Computed properties of Y6TeS12 (R-3)

Y6TeS12 was built from Sc6TeO12 (R-3) by replacing O by S, then replacing Sc by Y.

PBEsol: plane-wave DFT, gave the structure
HSE06: hybrid DFT, relaxed for itself
PET-OMat-S: machine-learned potential, relaxed for itself

Computing times, on virtual CPUs of a shared Intel Xeon server
Method | k-points | One run
PBEsol | 4×4×4 | 1.9 min on 1 CPU
r2SCAN | 4×4×4 | 88 s on 1 CPU
HSE06 | 4×4×4 | 2.4 min on 6 CPUs
PET-OMat-S | n/a | under 1 s on 1 CPU
One run is the wall time to compute the 19-atom cell from scratch, at fixed geometry with those k-points, plus any analysis of its bands, orbitals and charges, which differs between methods.

A machine-learned potential finds that this structure, once disturbed, distorts and gains at least 10 meV per atom. Spin-orbit coupling is left out of the properties listed below, though the crystal holds Te. The formation energy's elemental references include the S8 molecule.

The crystal is trigonal (R-3). Its primitive cell in fractional coordinates:
a, b, c = 7.691, 7.691, 7.691 Å; α, β, γ = 98.2°, 98.2°, 98.2°
S 0.5736 0.8207 0.4192
S 0.4264 0.1793 0.5808
S 0.8207 0.4192 0.5736
S 0.1793 0.5808 0.4264
S 0.4192 0.5736 0.8207
S 0.5808 0.4264 0.1793
S 0.0367 0.3411 0.9821
S 0.9633 0.6589 0.0179
S 0.3411 0.9821 0.0367
S 0.6589 0.0179 0.9633
S 0.9821 0.0367 0.3411
S 0.0179 0.9633 0.6589
Y 0.3283 0.638 0.1423
Y 0.6717 0.362 0.8577
Y 0.638 0.1423 0.3283
Y 0.362 0.8577 0.6717
Y 0.1423 0.3283 0.638
Y 0.8577 0.6717 0.362
Te 0 0 0

Property | PBEsol | HSE06 | PET-OMat-S
Band gap (eV) | 0.00 | 0.31 | n/a
Formation energy (eV/atom) | −1.653 | −1.768 | −1.590
Volume per atom (Å³) | 23.13 | 23.71 | 24.05
Bulk modulus (GPa) | 67 | n/a | 61

It has no band gap in PBEsol.

At 0 K, PBEsol finds no imaginary vibration at the zone centre.